Relaxed structures: Si2CGe

Films of Si2CGe with (110) faces were cut to different thicknesses. Each has the bulk's composition, and bare surfaces. Indices refer to the conventional cell of the ordered crystal (I-42d). The in-plane lattice was held at the bulk's, and all atoms relaxed.

The (110) surface of Si2CGe (I-42d), 3.5 Å film, relaxed in r2SCAN (VASP):
8
Lattice="5.9668 -0.0109 0 -1.8153 5.684 0 0 0 15.2668" pbc="T T F"
Ge 1.34 5.57 6.131
C -0.749 2.708 7.215
Si 4.93 0.918 7.439
Si 0.837 3.575 7.411
Si 1.946 0.923 7.827
Si 3.82 3.569 7.856
C 2.235 2.702 8.052
Ge -1.644 5.575 9.136

The (110) surface of Si2CGe (I-42d), 3.5 Å film, relaxed in PBEsol (GPAW):
8
Lattice="5.9615 0.0021 0 -1.8014 5.6828 0 0 0 15.2668" pbc="T T F"
Ge 1.387 5.561 6.093
C -0.755 2.705 7.203
Si 0.818 3.601 7.439
Si 4.93 0.923 7.465
Si 1.949 0.922 7.801
Si 3.799 3.602 7.828
C 2.226 2.706 8.064
Ge -1.594 5.56 9.173

The (110) surface of Si2CGe (I-42d), 5.3 Å film, relaxed in r2SCAN (VASP):
12
Lattice="5.9668 -0.0109 0 -1.8153 5.684 0 0 0 17.0226" pbc="T T F"
Ge 0.759 5.567 6.133
Si 4.696 0.797 6.788
C -0.781 2.463 7.243
Si 0.805 3.427 7.382
Si 2.349 0.84 8.496
C 2.235 2.72 8.511
Si 4.061 3.18 8.527
Ge -1.637 5.554 8.511
Si 1.129 3.869 9.641
C 1.567 5.672 9.779
Si 4.813 0.956 10.234
Ge -0.925 3.266 10.89

The (110) surface of Si2CGe (I-42d), 5.3 Å film, relaxed in PBEsol (GPAW):
12
Lattice="5.9615 0.0021 0 -1.8014 5.6828 0 0 0 17.0226" pbc="T T F"
Ge 0.711 5.568 6.119
Si 4.669 0.775 6.782
C -0.77 2.429 7.256
Si 0.807 3.422 7.374
Si 2.373 0.847 8.48
C 2.234 2.73 8.511
Si 4.07 3.167 8.542
Ge -1.611 5.543 8.511
Si 1.142 3.881 9.649
C 3.413 0.001 9.766
Si 4.834 1 10.241
Ge -0.932 3.323 10.904

The (110) surface of Si2CGe (I-42d), 7.0 Å film, relaxed in r2SCAN (VASP):
16
Lattice="5.9668 -0.0109 0 -1.8153 5.684 0 0 0 18.7783" pbc="T T F"
Ge 2.671 0.054 6.33
Si 4.847 0.916 6.88
C -0.748 2.676 6.999
Si 0.855 3.486 7.294
Si 4.046 3.355 8.233
C 2.215 2.843 8.495
Ge -1.677 5.644 8.523
Si 2.323 0.883 8.689
Si 1.415 3.725 10.089
C 3.123 0.001 10.284
Ge -0.77 2.802 10.255
Si 4.954 0.513 10.545
Si 1.762 0.644 11.484
C -1.656 5.518 11.779
Si 3.94 3.758 11.899
Ge 1.763 2.896 12.448

The (110) surface of Si2CGe (I-42d), 7.0 Å film, relaxed in PBEsol (GPAW):
16
Lattice="5.9615 0.0021 0 -1.8014 5.6828 0 0 0 18.7783" pbc="T T F"
Ge 2.598 0.057 6.329
Si 4.816 0.89 6.874
C -0.739 2.644 6.979
Si 0.836 3.504 7.333
Si 4.063 3.361 8.215
C 2.236 2.869 8.497
Ge -1.623 5.654 8.535
Si 2.372 0.92 8.699
Si 1.471 3.762 10.079
Ge -0.723 2.813 10.243
C 3.137 0.027 10.281
Si 4.964 0.519 10.563
Si 1.737 0.662 11.445
C -1.64 5.485 11.8
Si 3.916 3.731 11.904
Ge 1.697 2.898 12.449

The (110) surface of Si2CGe (I-42d), 8.8 Å film, relaxed in r2SCAN (VASP):
20
Lattice="5.9668 -0.0109 0 -1.8153 5.684 0 0 0 20.5341" pbc="T T F"
Ge 2.687 0.036 6.294
C -0.801 2.7 6.937
Si 4.779 0.94 6.977
Si 0.814 3.457 7.23
Si 4.006 3.331 8.222
C 2.173 2.797 8.39
Ge -1.686 5.628 8.602
Si 2.322 0.846 8.657
Si 1.289 3.696 9.92
Ge -0.905 2.84 10.267
C 1.253 5.616 10.267
Si 4.91 0.479 10.614
Si 1.972 0.367 11.877
Ge 2.169 2.73 11.932
C -1.748 5.603 12.144
Si 4.264 3.684 12.312
Si 4.994 1.004 13.304
C -0.74 2.783 13.597
Si 0.811 3.681 13.558
Ge 2.854 0.265 14.24

The (110) surface of Si2CGe (I-42d), 8.8 Å film, relaxed in PBEsol (GPAW):
20
Lattice="5.9615 0.0021 0 -1.8014 5.6828 0 0 0 20.5341" pbc="T T F"
Ge 2.618 0.034 6.282
C -0.806 2.668 6.913
Si 4.737 0.911 6.99
Si 0.791 3.464 7.254
Si 4.011 3.331 8.204
C 2.184 2.807 8.379
Ge -1.641 5.632 8.622
Si 2.368 0.867 8.662
Si 1.311 3.707 9.896
Ge -0.897 2.839 10.267
C 1.274 5.614 10.267
Si 4.905 0.474 10.639
Si 1.97 0.323 11.872
Ge 2.177 2.705 11.912
C -1.736 5.594 12.155
Si 4.279 3.697 12.33
Si 4.979 1.042 13.28
Si 0.843 3.735 13.545
C -0.707 2.803 13.621
Ge 2.84 0.337 14.253
